Relaxed structures: Ca2CoTeO6

In Ca2CoTeO6, the spins of the Co atoms were started parallel, alternating in sign from one plane of Co to the next, or absent. The atoms, the lattice and the sizes of the moments relaxed in each state.

Ca2CoTeO6 (P21/c), spins ferromagnetic, relaxed in r2SCAN (VASP):
{"group": "P2_1/c", "cell": {"a": 5.442, "b": 5.604, "c": 9.41, "beta": 124.97}, "sites": [["Ca", "4e", 0.2363, 0.5517, 0.2495], ["Co", "2a", 0, 0, 0], ["O", "4e", 0.1678, 0.6921, 0.9553], ["O", "4e", 0.2608, 0.2163, 0.9496], ["O", "4e", 0.3512, 0.5306, 0.7589], ["Te", "2d", 0.5, 0, 0.5]]}

Ca2CoTeO6 (P21/c), spins ferromagnetic, relaxed in PBEsol (VASP):
{"group": "P2_1/c", "cell": {"a": 5.41, "b": 5.601, "c": 9.349, "beta": 124.8}, "sites": [["Ca", "4e", 0.2345, 0.5541, 0.2494], ["Co", "2a", 0, 0, 0], ["O", "4e", 0.1606, 0.6941, 0.9537], ["O", "4e", 0.256, 0.2116, 0.9486], ["O", "4e", 0.3497, 0.5327, 0.7543], ["Te", "2d", 0.5, 0, 0.5]]}

Ca2CoTeO6 (P21/c), spins alternating (001) planes, relaxed in r2SCAN (VASP):
{"group": "P2_1/c", "cell": {"a": 5.443, "b": 5.603, "c": 9.409, "beta": 124.99}, "sites": [["Ca", "4e", 0.2364, 0.0516, 0.7495], ["Co", "2a", 0, 0, 0], ["O", "4e", 0.1681, 0.1922, 0.4556], ["O", "4e", 0.261, 0.7163, 0.4498], ["O", "4e", 0.3506, 0.0304, 0.2587], ["Te", "2d", 0.5, 0, 0.5]]}

Ca2CoTeO6 (P21/c), spins alternating (001) planes, relaxed in PBEsol (VASP):
{"group": "P2_1/c", "cell": {"a": 5.415, "b": 5.603, "c": 9.344, "beta": 124.91}, "sites": [["Ca", "4e", 0.2349, 0.054, 0.7494], ["Co", "2a", 0, 0, 0], ["O", "4e", 0.1613, 0.1936, 0.4545], ["O", "4e", 0.2571, 0.7119, 0.4486], ["O", "4e", 0.3488, 0.0322, 0.2539], ["Te", "2d", 0.5, 0, 0.5]]}

Ca2CoTeO6 (P21/c), no spin, relaxed in r2SCAN (VASP):
{"group": "P2_1/c", "cell": {"a": 5.394, "b": 5.498, "c": 9.343, "beta": 124.79}, "sites": [["Ca", "4e", 0.2368, 0.5482, 0.2483], ["Co", "2a", 0, 0, 0], ["O", "4e", 0.1657, 0.7053, 0.9587], ["O", "4e", 0.253, 0.2096, 0.9566], ["O", "4e", 0.3333, 0.5222, 0.7512], ["Te", "2d", 0.5, 0, 0.5]]}

Ca2CoTeO6 (P21/c), no spin, relaxed in PBEsol (VASP):
{"group": "P2_1/c", "cell": {"a": 5.374, "b": 5.495, "c": 9.291, "beta": 124.69}, "sites": [["Ca", "4e", 0.2346, 0.5518, 0.2479], ["Co", "2a", 0, 0, 0], ["O", "4e", 0.1574, 0.7072, 0.9563], ["O", "4e", 0.248, 0.2047, 0.9541], ["O", "4e", 0.3345, 0.5252, 0.7468], ["Te", "2d", 0.5, 0, 0.5]]}
